Relaxed structures: B2AsSb

Shear strain was applied to B2AsSb between [100] and [001]. The strain is the decrease of the right angle between them, in hundredths of a radian. Indices refer to the conventional cell of the ordered crystal (P-4m2). On the cubic axes of the simpler crystal in which As and Sb aren't told apart, [001] is of the type <100> and [100] is of the type <110>. Only the atoms relaxed in the strained cells.

B2AsSb (P-4m2), relaxed in r2SCAN (VASP):
{"group": "P-4m2", "cell": {"a": 3.549, "c": 5.044}, "sites": [["As", "1c", 0.5, 0.5, 0.5], ["B", "2g", 0, 0.5, 0.7296], ["Sb", "1a", 0, 0, 0]]}

B2AsSb (P-4m2), relaxed in TM (VASP):
{"group": "P-4m2", "cell": {"a": 3.523, "c": 5.01}, "sites": [["As", "1c", 0.5, 0.5, 0.5], ["B", "2g", 0, 0.5, 0.7285], ["Sb", "1a", 0, 0, 0]]}

B2AsSb (P-4m2), relaxed in HSE06 (VASP):
{"group": "P-4m2", "cell": {"a": 3.533, "c": 5.022}, "sites": [["As", "1c", 0.5, 0.5, 0.5], ["B", "2g", 0, 0.5, 0.7297], ["Sb", "1a", 0, 0, 0]]}

B2AsSb (P-4m2), relaxed in WC (SIESTA):
{"group": "P-4m2", "cell": {"a": 3.564, "c": 5.057}, "sites": [["As", "1c", 0.5, 0.5, 0.5], ["B", "2g", 0, 0.5, 0.7307], ["Sb", "1a", 0, 0, 0]]}

B2AsSb (P-4m2), +1.5% shear strain between [100] and [001], relaxed in r2SCAN (VASP):
{"group": "Pm", "cell": {"a": 3.549, "b": 3.549, "c": 5.044, "beta": 90.86}, "sites": [["As", "1b", 0.5, 0.5, 0.5], ["B", "1a", 0.4994, 0, 0.7295], ["B", "1b", 0.9987, 0.5, 0.2704], ["Sb", "1a", 0.002, 0, 0]]}

B2AsSb (P-4m2), +1.5% shear strain between [100] and [001], relaxed in PBEsol (VASP):
{"group": "Pm", "cell": {"a": 3.537, "b": 3.537, "c": 5.027, "beta": 90.86}, "sites": [["As", "1b", 0.5001, 0.5, 0.5], ["B", "1a", 0.4994, 0, 0.7291], ["B", "1b", 0.9984, 0.5, 0.2709], ["Sb", "1a", 0.0022, 0, 0]]}

B2AsSb (P-4m2), +1.5% shear strain between [100] and [001], relaxed in TM (VASP):
{"group": "Pm", "cell": {"a": 3.523, "b": 3.523, "c": 5.011, "beta": 90.86}, "sites": [["As", "1b", 0.5001, 0.5, 0.5], ["B", "1a", 0.4994, 0, 0.7285], ["B", "1b", 0.9981, 0.5, 0.2714], ["Sb", "1a", 0.0024, 0, 0]]}

B2AsSb (P-4m2), +1.5% shear strain between [100] and [001], relaxed in HSE06 (VASP):
{"group": "Pm", "cell": {"a": 3.533, "b": 3.533, "c": 5.022, "beta": 90.86}, "sites": [["As", "1b", 0.5002, 0.5, 0.5], ["B", "1a", 0.4993, 0, 0.7297], ["B", "1b", 0.9986, 0.5, 0.2703], ["Sb", "1a", 0.0019, 0, 0]]}

B2AsSb (P-4m2), +1.5% shear strain between [100] and [001], relaxed in WC (SIESTA):
{"group": "Pm", "cell": {"a": 3.564, "b": 3.564, "c": 5.057, "beta": 90.86}, "sites": [["As", "1b", 0.5002, 0.5, 0.5], ["B", "1a", 0.4992, 0, 0.7307], ["B", "1b", 0.9986, 0.5, 0.2692], ["Sb", "1a", 0.002, 0, 0]]}

B2AsSb (P-4m2), +3% shear strain between [100] and [001], relaxed in r2SCAN (VASP):
{"group": "Pm", "cell": {"a": 3.549, "b": 3.549, "c": 5.044, "beta": 91.72}, "sites": [["As", "1b", 0.5, 0.5, 0.5001], ["B", "1a", 0.4988, 0, 0.7295], ["B", "1b", 0.9973, 0.5, 0.2703], ["Sb", "1a", 0.0039, 0, 0.0001]]}

B2AsSb (P-4m2), +3% shear strain between [100] and [001], relaxed in PBEsol (VASP):
{"group": "Pm", "cell": {"a": 3.538, "b": 3.537, "c": 5.027, "beta": 91.72}, "sites": [["As", "1b", 0.5002, 0.5, 0.5001], ["B", "1a", 0.4987, 0, 0.729], ["B", "1b", 0.9967, 0.5, 0.2708], ["Sb", "1a", 0.0043, 0, 0.0001]]}

B2AsSb (P-4m2), +3% shear strain between [100] and [001], relaxed in TM (VASP):
{"group": "Pm", "cell": {"a": 3.523, "b": 3.523, "c": 5.011, "beta": 91.72}, "sites": [["As", "1b", 0.5001, 0.5, 0.5001], ["B", "1a", 0.4988, 0, 0.7285], ["B", "1b", 0.9962, 0.5, 0.2713], ["Sb", "1a", 0.0048, 0, 0.0001]]}

B2AsSb (P-4m2), +3% shear strain between [100] and [001], relaxed in HSE06 (VASP):
{"group": "Pm", "cell": {"a": 3.533, "b": 3.533, "c": 5.023, "beta": 91.72}, "sites": [["As", "1b", 0.5003, 0.5, 0.5001], ["B", "1a", 0.4985, 0, 0.7296], ["B", "1b", 0.9972, 0.5, 0.2702], ["Sb", "1a", 0.0039, 0, 0.0001]]}

B2AsSb (P-4m2), +3% shear strain between [100] and [001], relaxed in WC (SIESTA):
{"group": "Pm", "cell": {"a": 3.565, "b": 3.564, "c": 5.057, "beta": 91.72}, "sites": [["As", "1b", 0.5004, 0.5, 0.5001], ["B", "1a", 0.4984, 0, 0.7307], ["B", "1b", 0.9973, 0.5, 0.2691], ["Sb", "1a", 0.0039, 0, 0.0001]]}

B2AsSb (P-4m2), +4.5% shear strain between [100] and [001], relaxed in r2SCAN (VASP):
{"group": "Pm", "cell": {"a": 3.55, "b": 3.549, "c": 5.045, "beta": 92.58}, "sites": [["As", "1b", 0.5, 0.5, 0.5002], ["B", "1a", 0.4981, 0, 0.7294], ["B", "1b", 0.996, 0.5, 0.2701], ["Sb", "1a", 0.0059, 0, 0.0002]]}

B2AsSb (P-4m2), +4.5% shear strain between [100] and [001], relaxed in PBEsol (VASP):
{"group": "Pm", "cell": {"a": 3.538, "b": 3.537, "c": 5.028, "beta": 92.58}, "sites": [["As", "1b", 0.5003, 0.5, 0.5002], ["B", "1a", 0.4981, 0, 0.7289], ["B", "1b", 0.9951, 0.5, 0.2707], ["Sb", "1a", 0.0065, 0, 0.0003]]}

B2AsSb (P-4m2), +4.5% shear strain between [100] and [001], relaxed in TM (VASP):
{"group": "Pm", "cell": {"a": 3.524, "b": 3.523, "c": 5.012, "beta": 92.58}, "sites": [["As", "1b", 0.5002, 0.5, 0.5002], ["B", "1a", 0.4983, 0, 0.7284], ["B", "1b", 0.9943, 0.5, 0.2712], ["Sb", "1a", 0.0072, 0, 0.0003]]}

B2AsSb (P-4m2), +4.5% shear strain between [100] and [001], relaxed in HSE06 (VASP):
{"group": "Pm", "cell": {"a": 3.533, "b": 3.533, "c": 5.024, "beta": 92.58}, "sites": [["As", "1b", 0.5005, 0.5, 0.5002], ["B", "1a", 0.4979, 0, 0.7295], ["B", "1b", 0.9958, 0.5, 0.27], ["Sb", "1a", 0.0059, 0, 0.0002]]}

B2AsSb (P-4m2), +4.5% shear strain between [100] and [001], relaxed in WC (SIESTA):
{"group": "Pm", "cell": {"a": 3.565, "b": 3.564, "c": 5.058, "beta": 92.58}, "sites": [["As", "1b", 0.5007, 0.5, 0.5002], ["B", "1a", 0.4976, 0, 0.7306], ["B", "1b", 0.996, 0.5, 0.2689], ["Sb", "1a", 0.0057, 0, 0.0002]]}
